Relaxed structures: Sr2LaMn2O7

One point defect at a time was put into Sr2LaMn2O7: O vacancy (site 1 of 3); O vacancy (site 2 of 3). The perfect cell has 48 atoms. Its lattice was held, and the atoms relaxed.

Sr2LaMn2O7 (I4/mmm), spin-polarized, relaxed in r2SCAN:
{"group": "I4/mmm", "cell": {"a": 3.861, "c": 20.028}, "sites": [["La", "2a", 0, 0, 0], ["Mn", "4e", 0, 0, 0.402], ["O", "2b", 0, 0, 0.5], ["O", "4e", 0, 0, 0.3071], ["O", "8g", 0, 0.5, 0.0922], ["Sr", "4e", 0, 0, 0.1834]]}

Sr2LaMn2O7 (I4/mmm), spin-polarized, relaxed in PBEsol:
{"group": "I4/mmm", "cell": {"a": 3.824, "c": 19.882}, "sites": [["La", "2a", 0, 0, 0], ["Mn", "4e", 0, 0, 0.4018], ["O", "2b", 0, 0, 0.5], ["O", "4e", 0, 0, 0.3067], ["O", "8g", 0, 0.5, 0.0919], ["Sr", "4e", 0, 0, 0.1831]]}

Sr2LaMn2O7 (I4/mmm), spin-polarized, relaxed in r2SCAN+rVV10:
{"group": "I4/mmm", "cell": {"a": 3.847, "c": 19.975}, "sites": [["La", "2a", 0, 0, 0], ["Mn", "4e", 0, 0, 0.4019], ["O", "2b", 0, 0, 0.5], ["O", "4e", 0, 0, 0.3068], ["O", "8g", 0, 0.5, 0.0922], ["Sr", "4e", 0, 0, 0.1835]]}

A neutral O vacancy (site 1 of 3) in Sr2LaMn2O7 (I4/mmm), 48-atom cell, spin-polarized, relaxed in r2SCAN:
{"group": "C2/m", "cell": {"a": 10.92, "b": 10.92, "c": 10.38, "beta": 105.25}, "sites": [["La", "4g", 0, 0.2574, 0], ["La", "4i", 0.2425, 0.5, 0.9999], ["Mn", "4i", 0.0496, 0.5, 0.1995], ["Mn", "4i", 0.0498, 0, 0.1984], ["Mn", "8j", 0.2018, 0.2503, 0.807], ["O", "2b", 0, 0.5, 0], ["O", "4e", 0.25, 0.25, 0], ["O", "4i", 0.0957, 0.5, 0.3877], ["O", "4i", 0.101, 0, 0.3968], ["O", "8j", 0.0787, 0.3752, 0.8151], ["O", "8j", 0.0791, 0.1224, 0.8284], ["O", "8j", 0.1541, 0.2511, 0.6161], ["O", "8j", 0.165, 0.1221, 0.1709], ["O", "8j", 0.1707, 0.3748, 0.1852], ["Sr", "4i", 0.1571, 0, 0.6355], ["Sr", "4i", 0.1599, 0.5, 0.6327], ["Sr", "8j", 0.092, 0.2484, 0.3678]]}

A neutral O vacancy (site 1 of 3) in Sr2LaMn2O7 (I4/mmm), 48-atom cell, spin-polarized, relaxed in PBEsol:
{"group": "C2/m", "cell": {"a": 10.817, "b": 10.817, "c": 10.302, "beta": 105.22}, "sites": [["La", "4g", 0, 0.2572, 0], ["La", "4i", 0.2427, 0.5, 0.9999], ["Mn", "4i", 0.0497, 0.5, 0.1996], ["Mn", "4i", 0.0499, 0, 0.199], ["Mn", "8j", 0.2017, 0.2502, 0.8065], ["O", "2b", 0, 0.5, 0], ["O", "4e", 0.25, 0.25, 0], ["O", "4i", 0.0964, 0.5, 0.3888], ["O", "4i", 0.1001, 0, 0.3956], ["O", "8j", 0.0788, 0.3751, 0.8155], ["O", "8j", 0.0794, 0.1228, 0.8278], ["O", "8j", 0.1538, 0.2508, 0.6151], ["O", "8j", 0.1656, 0.1226, 0.1718], ["O", "8j", 0.1708, 0.3748, 0.1847], ["Sr", "4i", 0.1577, 0, 0.6358], ["Sr", "4i", 0.1595, 0.5, 0.6335], ["Sr", "8j", 0.0918, 0.249, 0.3672]]}

A neutral O vacancy (site 1 of 3) in Sr2LaMn2O7 (I4/mmm), 48-atom cell, spin-polarized, relaxed in r2SCAN+rVV10:
{"group": "C2/m", "cell": {"a": 10.882, "b": 10.882, "c": 10.351, "beta": 105.24}, "sites": [["La", "4g", 0, 0.2573, 0], ["La", "4i", 0.2426, 0.5, 0.9999], ["Mn", "4i", 0.0497, 0.5, 0.1997], ["Mn", "4i", 0.0497, 0, 0.1981], ["Mn", "8j", 0.2018, 0.2502, 0.8068], ["O", "2b", 0, 0.5, 0], ["O", "4e", 0.25, 0.25, 0], ["O", "4i", 0.0959, 0.5, 0.3882], ["O", "4i", 0.1008, 0, 0.3967], ["O", "8j", 0.0787, 0.3752, 0.8149], ["O", "8j", 0.0792, 0.1225, 0.8283], ["O", "8j", 0.154, 0.251, 0.6155], ["O", "8j", 0.1652, 0.1222, 0.1711], ["O", "8j", 0.1708, 0.3748, 0.1853], ["Sr", "4i", 0.157, 0, 0.6353], ["Sr", "4i", 0.1599, 0.5, 0.6327], ["Sr", "8j", 0.092, 0.2484, 0.3679]]}

A neutral O vacancy (site 2 of 3) in Sr2LaMn2O7 (I4/mmm), 48-atom cell, spin-polarized, relaxed in r2SCAN:
47
Lattice="-7.7219 0 0 0 7.7219 0 1.9305 1.9305 -10.0141" pbc="T T T"
La -5.779 1.943 -9.983
La -1.92 1.939 -9.99
O -3.834 3.888 -9.997
La -5.783 5.802 -9.99
O 0.148 7.87 -9.947
O -0.011 5.79 -8.276
O -1.932 7.711 -8.276
O -3.858 1.929 -8.172
O -5.793 3.864 -8.172
O -1.929 3.868 -8.159
O -3.854 5.792 -8.159
O -0.004 1.934 -8.033
Mn -3.857 3.864 -8.036
Mn -0.003 3.857 -8.045
O -5.788 7.718 -8.033
Mn -3.865 7.719 -8.045
Mn 0.008 7.73 -8.028
Sr -1.922 5.8 -6.481
Sr -5.773 1.949 -6.363
Sr -1.94 1.929 -6.327
Sr -5.792 5.782 -6.327
O -3.843 3.879 -6.096
O -0.018 3.965 -6.103
O -0.102 7.62 -6.097
O -3.757 7.704 -6.103
O -5.801 1.921 -3.889
O -1.91 2.029 -3.887
O -5.693 5.811 -3.887
Sr 0.08 3.758 -3.656
Sr -3.964 7.802 -3.656
Sr 0.086 7.808 -3.66
Sr -3.949 3.773 -3.648
O -0.041 5.774 -2.089
O -1.948 7.681 -2.089
Mn -1.933 1.917 -1.981
Mn -5.805 5.789 -1.981
Mn -5.796 1.925 -1.909
O -3.873 1.926 -1.859
O -5.796 3.849 -1.859
Mn -1.93 5.792 -1.88
O 0.003 1.924 -1.813
O -1.942 3.878 -1.817
O -3.844 5.78 -1.817
O -5.798 7.725 -1.813
O -1.962 1.772 -0.021
La -3.888 3.834 -0.017
O -5.95 5.76 -0.021

A neutral O vacancy (site 2 of 3) in Sr2LaMn2O7 (I4/mmm), 48-atom cell, spin-polarized, relaxed in PBEsol:
47
Lattice="-7.6489 0 0 0 7.6489 0 1.9122 1.9122 -9.941" pbc="T T T"
O -3.826 3.823 -9.93
La 1.909 5.744 -9.929
O 0.02 7.669 -9.862
La -1.905 9.558 -9.929
La 1.906 9.554 -9.932
O -3.823 1.911 -8.109
O -0.002 1.919 -8.082
O -5.738 3.826 -8.109
O -1.911 3.829 -8.119
O -3.819 5.738 -8.119
O -0.006 5.73 -8.12
O -5.73 7.647 -8.082
O -1.919 7.643 -8.12
Mn -3.825 3.824 -7.985
Mn 0.001 3.823 -7.986
Mn -3.825 7.65 -7.986
Mn 0.001 7.65 -7.97
Sr -1.913 5.736 -6.387
Sr -5.734 1.915 -6.318
Sr -1.914 1.913 -6.292
Sr -5.736 5.735 -6.292
O -3.812 3.837 -6.076
O -0.012 3.846 -6.083
O -3.803 7.637 -6.083
O -0.023 7.626 -6.063
O -5.736 1.913 -3.858
O -1.913 1.922 -3.849
O -5.727 5.736 -3.849
Sr -3.888 3.761 -3.63
Sr 0.063 3.761 -3.629
Sr -3.888 7.712 -3.629
Sr 0.063 7.712 -3.628
Mn -1.912 1.911 -1.963
Mn -5.738 5.737 -1.963
Mn -1.912 5.737 -1.955
Mn -5.738 1.911 -1.912
O -1.914 3.834 -1.874
O -3.815 5.735 -1.874
O -0.011 5.735 -1.9
O -1.914 7.638 -1.9
O -3.825 1.912 -1.822
O -0.001 1.913 -1.821
O -5.737 3.824 -1.822
O -5.736 7.648 -1.821
O -1.911 1.891 -0.007
La -3.821 3.828 -0.007
O -5.758 5.738 -0.007

A neutral O vacancy (site 2 of 3) in Sr2LaMn2O7 (I4/mmm), 48-atom cell, spin-polarized, relaxed in r2SCAN+rVV10:
47
Lattice="-7.6949 0 0 0 7.6949 0 1.9237 1.9237 -9.9874" pbc="T T T"
La -5.763 1.932 -9.961
La -1.916 1.932 -9.965
O -3.829 3.866 -9.97
La -5.763 5.778 -9.965
O 0.127 7.821 -9.927
O -0.011 5.77 -8.239
O -1.925 7.684 -8.239
O -3.845 1.922 -8.144
O -5.773 3.85 -8.144
O -1.923 3.855 -8.142
O -3.84 5.772 -8.142
O -0.003 1.926 -8.029
Mn -0.003 3.845 -8.023
Mn -3.845 3.85 -8.014
O -5.769 7.692 -8.029
Mn -3.85 7.692 -8.023
Mn 0.005 7.7 -8.006
Sr -1.917 5.777 -6.449
Sr -5.756 1.939 -6.343
Sr -1.931 1.923 -6.311
Sr -5.772 5.763 -6.311
O -3.825 3.87 -6.075
O -0.023 3.94 -6.081
O -0.091 7.603 -6.078
O -3.755 7.672 -6.081
O -5.778 1.917 -3.882
O -1.907 2.004 -3.882
O -5.691 5.788 -3.882
Sr 0.085 7.78 -3.652
Sr -3.932 3.762 -3.64
Sr 0.079 3.75 -3.648
Sr -3.945 7.774 -3.648
O -0.035 5.758 -2.058
O -1.937 7.66 -2.058
Mn -1.925 1.912 -1.976
Mn -5.782 5.769 -1.976
Mn -5.775 1.92 -1.906
Mn -1.924 5.771 -1.885
O -3.858 1.92 -1.848
O 0.003 1.919 -1.813
O -5.775 3.837 -1.848
O -1.934 3.864 -1.834
O -3.831 5.761 -1.834
O -5.776 7.698 -1.813
O -1.947 1.791 -0.02
La -3.869 3.826 -0.014
O -5.904 5.747 -0.02
